Relaxed structures: Ti4Al2CN

In Ti4Al2CN, every Ti atom was replaced by Zr or Hf. Each began in the structure of Ti4Al2CN, and the atoms and the lattice relaxed within its symmetry.

Zr4Al2CN (P-3m1), relaxed in PBE (Quantum ESPRESSO):
{"group": "P-3m1", "cell": {"a": 3.293, "c": 14.44}, "sites": [["Al", "2d", "1/3", "2/3", 0.2523], ["C", "1a", 0, 0, 0], ["N", "1b", 0, 0, 0.5], ["Zr", "2d", "1/3", "2/3", 0.5865], ["Zr", "2d", "1/3", "2/3", 0.9118]]}

Hf4Al2CN (P-3m1), relaxed in PBE (Quantum ESPRESSO):
{"group": "P-3m1", "cell": {"a": 3.239, "c": 14.32}, "sites": [["Al", "2d", "1/3", "2/3", 0.252], ["C", "1a", 0, 0, 0], ["Hf", "2d", "1/3", "2/3", 0.5879], ["Hf", "2d", "1/3", "2/3", 0.9113], ["N", "1b", 0, 0, 0.5]]}

Zr4Al2CN (P-3m1), held on the lattice of Ti4Al2CN, relaxed in PBE (Quantum ESPRESSO):
{"group": "P-3m1", "cell": {"a": 3.033, "c": 13.656}, "sites": [["Al", "2d", "1/3", "2/3", 0.2516], ["C", "1a", 0, 0, 0], ["N", "1b", 0, 0, 0.5], ["Zr", "2d", "1/3", "2/3", 0.5923], ["Zr", "2d", "1/3", "2/3", 0.906]]}
